Relaxed structures: LiNiO2

Films of LiNiO2 with (100) faces were cut to different thicknesses. Each has the bulk's composition, and bare surfaces. Indices refer to the conventional cell of the ordered crystal (C2/m). On the cubic axes of the simpler crystal in which Li and Ni aren't told apart, (100) is of the type {111}. The in-plane lattice was held at the bulk's, and all atoms relaxed.

LiNiO2 (C2/m), spin-polarized, relaxed in PBEsol (VASP):
{"group": "C2/m", "cell": {"a": 5.092, "b": 2.787, "c": 5.016, "beta": 111.69}, "sites": [["Li", "2d", 0, 0.5, 0.5], ["Ni", "2a", 0, 0, 0], ["O", "4i", 0.229, 0.5, 0.2233]]}

The (100) surface of LiNiO2 (C2/m), 4.7 Å film, spin-polarized, relaxed in PBEsol (VASP):
8
Lattice="5.0156 0 0 0 2.7873 0 0 0 17.5329" pbc="T T F"
O 1.782 0 6.594
Ni 0.838 1.394 7.227
Li 3.097 0 7.974
O 4.967 0 8.067
O 2.872 1.394 9.466
Li 4.742 1.394 9.559
Ni 1.986 0 10.306
O 1.042 1.394 10.939

The (100) surface of LiNiO2 (C2/m), 7.1 Å film, spin-polarized, relaxed in PBEsol (VASP):
12
Lattice="5.0156 0 0 0 2.7873 0 0 0 19.899" pbc="T T F"
O 1.644 0 6.593
Ni 0.846 1.394 7.416
Li 3.232 0 7.694
O 0.032 0 8.338
O 2.661 1.394 9.018
Ni 1.882 0 9.95
Li 4.39 1.394 9.95
O 1.103 1.394 10.881
O 3.733 0 11.561
Li 0.533 0 12.205
Ni 2.919 1.394 12.483
O 2.121 0 13.306

The (100) surface of LiNiO2 (C2/m), 9.5 Å film, spin-polarized, relaxed in PBEsol (VASP):
16
Lattice="5.0156 0 0 0 2.7873 0 0 0 22.2651" pbc="T T F"
O 1.787 0 6.618
Ni 1.051 1.394 7.522
Li 3.397 0 7.682
O 0.173 0 8.49
O 2.564 1.394 8.924
Li 4.433 1.394 9.892
Ni 1.856 0 9.963
O 1.15 1.394 11.007
O 3.556 0 11.258
Ni 2.851 1.394 12.302
Li 0.273 0 12.373
O 2.142 0 13.341
O 4.533 1.394 13.775
Li 1.309 1.394 14.583
Ni 3.655 0 14.743
O 2.919 1.394 15.647
